Relaxed structures: Y2Mn2Ga2B

In Y2Mn2Ga2B, a fraction x of the Mn atoms was replaced by Ti. Every composition used one cell of 7 atoms with 2 of these sites, and the atoms and the lattice relaxed.

Y2Mn2Ga2B (C2/m), relaxed in r2SCAN+rVV10:
{"group": "C2/m", "cell": {"a": 10.398, "b": 3.742, "c": 7.071, "beta": 122.93}, "sites": [["B", "2a", 0, 0, 0], ["Ga", "4i", 0.1396, 0, 0.6709], ["Mn", "4i", 0.2096, 0, 0.0612], ["Y", "4i", 0.0706, 0.5, 0.2923]]}

Y2TiMnGa2B (Cm), spin-polarized, relaxed in PBEsol:
{"group": "Cm", "cell": {"a": 10.951, "b": 3.816, "c": 7.132, "beta": 123.26}, "sites": [["B", "2a", 0.4838, 0.5, 0.9959], ["Ga", "2a", 0.1426, 0, 0.6666], ["Ga", "2a", 0.3737, 0.5, 0.3399], ["Mn", "2a", 0.2886, 0.5, 0.9219], ["Ti", "2a", 0.2111, 0, 0.0759], ["Y", "2a", 0.0694, 0.5, 0.2906], ["Y", "2a", 0.4307, 0, 0.7092]]}

Y2TiMnGa2B (Cm), spin-polarized, relaxed in r2SCAN+rVV10:
{"group": "Cm", "cell": {"a": 11.45, "b": 3.87, "c": 7.3, "beta": 125.15}, "sites": [["B", "2a", 0.4933, 0.5, 0.9966], ["Ga", "2a", 0.138, 0, 0.6669], ["Ga", "2a", 0.3731, 0.5, 0.3397], ["Mn", "2a", 0.2943, 0.5, 0.9192], ["Ti", "2a", 0.2032, 0, 0.081], ["Y", "2a", 0.0664, 0.5, 0.2885], ["Y", "2a", 0.4318, 0, 0.708]]}

Y2TiMnGa2B (Cm), spin-polarized, relaxed in HSE06:
{"group": "Cm", "cell": {"a": 11.718, "b": 3.878, "c": 7.369, "beta": 124.91}, "sites": [["B", "2a", 0.0015, 0, 0.9999], ["Ga", "2a", 0.13, 0, 0.6642], ["Ga", "2a", 0.3714, 0.5, 0.3405], ["Mn", "2a", 0.2957, 0.5, 0.9132], ["Ti", "2a", 0.2021, 0, 0.0834], ["Y", "2a", 0.0654, 0.5, 0.2849], ["Y", "2a", 0.4339, 0, 0.714]]}

Y2Ti2Ga2B (C2/m), relaxed in PBEsol:
{"group": "C2/m", "cell": {"a": 11.907, "b": 3.78, "c": 7.47, "beta": 125.95}, "sites": [["B", "2a", 0, 0, 0], ["Ga", "4i", 0.1289, 0, 0.6609], ["Ti", "4i", 0.2019, 0, 0.0787], ["Y", "4i", 0.0643, 0.5, 0.2878]]}

Y2Ti2Ga2B (C2/m), relaxed in r2SCAN+rVV10:
{"group": "C2/m", "cell": {"a": 11.961, "b": 3.844, "c": 7.501, "beta": 126.24}, "sites": [["B", "2a", 0, 0, 0], ["Ga", "4i", 0.13, 0, 0.6615], ["Ti", "4i", 0.202, 0, 0.0808], ["Y", "4i", 0.0636, 0.5, 0.289]]}

Y2Ti2Ga2B (C2/m), relaxed in HSE06:
{"group": "C2/m", "cell": {"a": 11.98, "b": 3.866, "c": 7.497, "beta": 126.11}, "sites": [["B", "2a", 0, 0, 0], ["Ga", "4i", 0.1306, 0, 0.6626], ["Ti", "4i", 0.2006, 0, 0.0803], ["Y", "4i", 0.0635, 0.5, 0.2871]]}
